Relaxed structures: Sn4NF4Cl

In Sn4NF4Cl, every Sn atom was replaced by Ge or Pb. Each began in the structure of Sn4NF4Cl, and the atoms and the lattice relaxed within its symmetry.

Pb4NF4Cl (Cm), held on the lattice of Sn4NF4Cl, relaxed in rVV10:
{"group": "Cm", "cell": {"a": 10.024, "b": 8.188, "c": 5.352, "beta": 90.82}, "sites": [["Cl", "2a", 0.0813, 0.5, 0.2391], ["F", "4b", 0.2116, 0.3087, 0.7427], ["F", "4b", 0.3292, 0.2231, 0.2064], ["N", "2a", 0.3782, 0, 0.7031], ["Pb", "2a", 0.2224, 0, 0.9791], ["Pb", "2a", 0.3118, 0.5, 0.0133], ["Pb", "4b", 0.4624, 0.2291, 0.5835]]}
